Relaxed structures: GaB3N2P2

In GaB3N2P2, every Ga atom was replaced by Al or In. Each began in the structure of GaB3N2P2, and the atoms and the lattice relaxed within its symmetry.

GaB3N2P2 (Cm), relaxed in rev-vdW-DF2 (VASP):
{"group": "Cm", "cell": {"a": 11.409, "b": 3.057, "c": 5.334, "beta": 117.66}, "sites": [["B", "2a", 0.1487, 0, 0.283], ["B", "2a", 0.3999, 0, 0.1994], ["B", "2a", 0.4183, 0.5, 0.7874], ["Ga", "2a", 0.1603, 0.5, 0.8569], ["N", "2a", 0.0823, 0, 0.9526], ["N", "2a", 0.3566, 0.5, 0.0145], ["P", "2a", 0.0874, 0.5, 0.3934], ["P", "2a", 0.3465, 0, 0.5126]]}

AlB3N2P2 (Cm), relaxed in rev-vdW-DF2 (VASP):
{"group": "Cm", "cell": {"a": 11.298, "b": 3.047, "c": 5.31, "beta": 117.52}, "sites": [["Al", "2a", 0.1616, 0.5, 0.872], ["B", "2a", 0.1484, 0, 0.2831], ["B", "2a", 0.399, 0, 0.1948], ["B", "2a", 0.4187, 0.5, 0.7847], ["N", "2a", 0.0847, 0, 0.9491], ["N", "2a", 0.3531, 0.5, 0.0064], ["P", "2a", 0.0878, 0.5, 0.3995], ["P", "2a", 0.3466, 0, 0.5103]]}

InB3N2P2 (Cm), unstable to distortion according to a learned potential, relaxed in rev-vdW-DF2 (VASP):
{"group": "Cm", "cell": {"a": 11.698, "b": 3.139, "c": 5.501, "beta": 116.56}, "sites": [["B", "2a", 0.1437, 0, 0.011], ["B", "2a", 0.4062, 0, 0.6084], ["B", "2a", 0.4176, 0.5, 0.0443], ["In", "2a", 0.1639, 0.5, 0.4623], ["N", "2a", 0.0697, 0, 0.185], ["N", "2a", 0.367, 0.5, 0.7136], ["P", "2a", 0.0879, 0.5, 0.7924], ["P", "2a", 0.344, 0, 0.1829]]}

InB3N2P2 (Cm), held on the lattice of GaB3N2P2, relaxed in rev-vdW-DF2 (VASP):
{"group": "Cm", "cell": {"a": 11.405, "b": 3.058, "c": 5.333, "beta": 117.67}, "sites": [["B", "2a", 0.1459, 0, 0.2763], ["B", "2a", 0.4044, 0, 0.2046], ["B", "2a", 0.4164, 0.5, 0.7892], ["In", "2a", 0.1643, 0.5, 0.8616], ["N", "2a", 0.0693, 0, 0.9518], ["N", "2a", 0.3676, 0.5, 0.027], ["P", "2a", 0.0882, 0.5, 0.3825], ["P", "2a", 0.3439, 0, 0.507]]}
